Relaxed structures: SrClBr

One point defect at a time was put into SrClBr: Cl vacancy; Br-on-Cl antisite; Br interstitial. The perfect cell has 24 atoms. Its lattice was held, and the atoms relaxed.

SrClBr (P4/nmm), relaxed in vdW-DF3-opt1 (Quantum ESPRESSO):
{"group": "P4/nmm", "origin": 2, "cell": {"a": 5.028, "c": 7.093}, "sites": [["Br", "2a", 0.25, 0.75, 0], ["Cl", "2b", 0.25, 0.75, 0.5], ["Sr", "2c", 0.25, 0.25, 0.2644]]}

A neutral Cl vacancy in SrClBr (P4/nmm), 24-atom cell, spin-polarized, relaxed in r2SCAN (our DFT code):
{"group": "I-4m2", "cell": {"a": 10.195, "c": 14.385}, "sites": [["Br", "2c", 0, 0.5, 0.25], ["Br", "2d", 0, 0.5, 0.75], ["Br", "4e", 0, 0, 0.2554], ["Br", "8h", 0.2497, 0.2503, 0.75], ["Cl", "2a", 0, 0, 0], ["Cl", "4f", 0, 0.5, 0.001], ["Cl", "8g", 0.2488, 0.2488, 0.5], ["Sr", "8i", 0, 0.25, 0.1192], ["Sr", "8i", 0, 0.2507, 0.6169]]}

A neutral Cl vacancy in SrClBr (P4/nmm), 24-atom cell, spin-polarized, relaxed in PBEsol (our DFT code):
{"group": "I-4m2", "cell": {"a": 10.062, "c": 14.197}, "sites": [["Br", "2c", 0, 0.5, 0.25], ["Br", "2d", 0, 0.5, 0.75], ["Br", "4e", 0, 0, 0.2555], ["Br", "8h", 0.2497, 0.2503, 0.75], ["Cl", "2a", 0, 0, 0], ["Cl", "4f", 0, 0.5, 0.001], ["Cl", "8g", 0.2485, 0.2485, 0.5], ["Sr", "8i", 0, 0.2499, 0.119], ["Sr", "8i", 0, 0.2511, 0.617]]}

A neutral Br-on-Cl antisite in SrClBr (P4/nmm), 24-atom cell, relaxed in r2SCAN (our DFT code):
{"group": "I-4m2", "cell": {"a": 10.195, "c": 14.385}, "sites": [["Br", "2b", 0, 0, 0.5], ["Br", "2c", 0, 0.5, 0.25], ["Br", "2d", 0, 0.5, 0.75], ["Br", "4e", 0, 0, 0.2482], ["Br", "8h", 0.2498, 0.2502, 0.75], ["Cl", "2a", 0, 0, 0], ["Cl", "4f", 0, 0.5, 0.5005], ["Cl", "8g", 0.2484, 0.2484, 0], ["Sr", "8i", 0, 0.2493, 0.1177], ["Sr", "8i", 0, 0.2543, 0.6202]]}

A neutral Br-on-Cl antisite in SrClBr (P4/nmm), 24-atom cell, relaxed in PBEsol (our DFT code):
{"group": "I-4m2", "cell": {"a": 10.062, "c": 14.197}, "sites": [["Br", "2b", 0, 0, 0.5], ["Br", "2c", 0, 0.5, 0.25], ["Br", "2d", 0, 0.5, 0.75], ["Br", "4e", 0, 0, 0.2485], ["Br", "8h", 0.2499, 0.2501, 0.75], ["Cl", "2a", 0, 0, 0], ["Cl", "4f", 0, 0.5, 0.5004], ["Cl", "8g", 0.2486, 0.2486, 0], ["Sr", "8i", 0, 0.2493, 0.1176], ["Sr", "8i", 0, 0.2544, 0.6201]]}

A neutral Br-on-Cl antisite in SrClBr (P4/nmm), 24-atom cell, relaxed in vdW-DF3-opt1 (Quantum ESPRESSO):
{"group": "I-4m2", "cell": {"a": 10.057, "c": 14.186}, "sites": [["Br", "2b", 0, 0, 0.5], ["Br", "2c", 0, 0.5, 0.25], ["Br", "2d", 0, 0.5, 0.75], ["Br", "4e", 0, 0, 0.2484], ["Br", "8h", 0.25, 0.25, 0.75], ["Cl", "2a", 0, 0, 0], ["Cl", "4f", 0, 0.5, 0.5003], ["Cl", "8g", 0.2486, 0.2486, 0], ["Sr", "8i", 0, 0.2493, 0.1174], ["Sr", "8i", 0, 0.2544, 0.62]]}

A neutral Br interstitial in SrClBr (P4/nmm), 24-atom cell, spin-polarized, relaxed in r2SCAN (our DFT code):
{"group": "I4mm", "cell": {"a": 10.195, "c": 14.385}, "sites": [["Br", "2a", 0, 0, 0.1229], ["Br", "8d", 0, 0.2458, 0.7495], ["Br", "8d", 0, 0.2621, 0.2532], ["Cl", "8d", 0, 0.2457, 0.5001], ["Cl", "8d", 0, 0.2644, 0.996], ["Sr", "2a", 0, 0, 0.379], ["Sr", "2a", 0, 0, 0.8925], ["Sr", "4b", 0, 0.5, 0.3841], ["Sr", "8c", 0.2497, 0.2497, 0.1168]]}

A neutral Br interstitial in SrClBr (P4/nmm), 24-atom cell, spin-polarized, relaxed in PBEsol (our DFT code):
{"group": "I4mm", "cell": {"a": 10.062, "c": 14.197}, "sites": [["Br", "2a", 0, 0, 0.1244], ["Br", "8d", 0, 0.2456, 0.7496], ["Br", "8d", 0, 0.2628, 0.2528], ["Cl", "8d", 0, 0.2457, 0.4999], ["Cl", "8d", 0, 0.2636, 0.9961], ["Sr", "2a", 0, 0, 0.3778], ["Sr", "2a", 0, 0, 0.8935], ["Sr", "4b", 0, 0.5, 0.3848], ["Sr", "8c", 0.2491, 0.2491, 0.1166]]}
